Relaxed structures: YPt2Zn

One point defect at a time was put into YPt2Zn: Zn vacancy; Pt-on-Zn antisite; Y vacancy. The perfect cell has 32 atoms. Its lattice was held, and the atoms relaxed.

YPt2Zn (P4/mmm), relaxed in PBEsol:
{"group": "P4/mmm", "cell": {"a": 3.433, "c": 5.881}, "sites": [["Pt", "2h", 0.5, 0.5, 0.2735], ["Y", "1a", 0, 0, 0], ["Zn", "1b", 0, 0, 0.5]]}

A neutral Zn vacancy in YPt2Zn (P4/mmm), 32-atom cell, relaxed in PBEsol:
{"group": "I4/mmm", "cell": {"a": 9.711, "c": 11.763}, "sites": [["Pt", "16n", 0, 0.2408, 0.3856], ["Pt", "16n", 0, 0.2632, 0.1131], ["Y", "4d", 0, 0.5, 0.25], ["Y", "4e", 0, 0, 0.2279], ["Y", "8f", 0.25, 0.25, 0.25], ["Zn", "2b", 0, 0, 0.5], ["Zn", "4c", 0, 0.5, 0], ["Zn", "8h", 0.2464, 0.2464, 0]]}

A neutral Pt-on-Zn antisite in YPt2Zn (P4/mmm), 32-atom cell, relaxed in PBEsol:
{"group": "I4/mmm", "cell": {"a": 9.711, "c": 11.763}, "sites": [["Pt", "2a", 0, 0, 0], ["Pt", "16n", 0, 0.2456, 0.386], ["Pt", "16n", 0, 0.259, 0.1133], ["Y", "4d", 0, 0.5, 0.25], ["Y", "4e", 0, 0, 0.24], ["Y", "8f", 0.25, 0.25, 0.25], ["Zn", "2b", 0, 0, 0.5], ["Zn", "4c", 0, 0.5, 0], ["Zn", "8h", 0.2483, 0.2483, 0]]}

A neutral Y vacancy in YPt2Zn (P4/mmm), 32-atom cell, relaxed in PBEsol:
31
Lattice="6.8668 0 5.8815 0 6.8668 5.8815 -6.8668 0 5.8815" pbc="T T T"
Zn 0.292 0.002 2.565
Pt -1.834 1.576 4.368
Pt 1.668 1.819 4.375
Y -0.018 0.001 5.881
Y -3.348 3.502 5.881
Y -0.059 3.608 5.881
Pt -1.834 1.576 7.394
Pt 1.668 1.819 7.388
Pt 5.175 1.51 7.568
Pt -5.058 2.011 7.629
Pt 1.803 4.855 7.628
Pt -1.686 5.357 7.566
Zn -3.147 3.436 8.822
Zn -0.211 3.43 8.822
Zn 3.72 3.436 8.822
Zn 6.656 3.43 8.822
Zn 3.262 6.863 8.818
Zn 0.292 0.002 9.197
Pt 1.809 2.011 10.015
Pt -5.063 4.855 10.016
Pt -1.692 1.51 10.076
Pt 5.181 5.357 10.078
Pt -1.827 5.29 10.249
Pt 1.662 5.047 10.256
Y -0.058 3.252 11.763
Y -3.347 3.368 11.763
Y -3.89 6.866 11.763
Y 3.436 6.866 11.763
Pt 1.662 5.047 13.269
Pt -1.827 5.29 13.276
Zn 3.262 6.863 14.708
